Relaxed structures: LaYAl2O6

Biaxial strain was applied to LaYAl2O6 in the (0001) plane. Positive strain is tensile. The atoms and the rest of the lattice relaxed, so that the only stress is the imposed one.

LaYAl2O6 (R32), +0.5% biaxial strain in the (0001) plane, relaxed in PBE (VASP):
{"group": "R32", "cell": {"a": 5.389, "c": 12.97}, "sites": [["Al", "6c", 0, 0, 0.2503], ["La", "3a", 0, 0, 0], ["O", "9d", 0, 0.4476, 0], ["O", "9e", 0, 0.5739, 0.5], ["Y", "3b", 0, 0, 0.5]]}

LaYAl2O6 (R32), +1% biaxial strain in the (0001) plane, relaxed in PBE (VASP):
{"group": "R32", "cell": {"a": 5.416, "c": 12.94}, "sites": [["Al", "6c", 0, 0, 0.2504], ["La", "3a", 0, 0, 0], ["O", "9d", 0, 0.4463, 0], ["O", "9e", 0, 0.5748, 0.5], ["Y", "3b", 0, 0, 0.5]]}

LaYAl2O6 (R32), +1% biaxial strain in the (0001) plane, other dimensions held, relaxed in PBE (VASP):
{"group": "R32", "cell": {"a": 5.416, "c": 13.0}, "sites": [["Al", "6c", 0, 0, 0.2504], ["La", "3a", 0, 0, 0], ["O", "9d", 0, 0.4464, 0], ["O", "9e", 0, 0.575, 0.5], ["Y", "3b", 0, 0, 0.5]]}
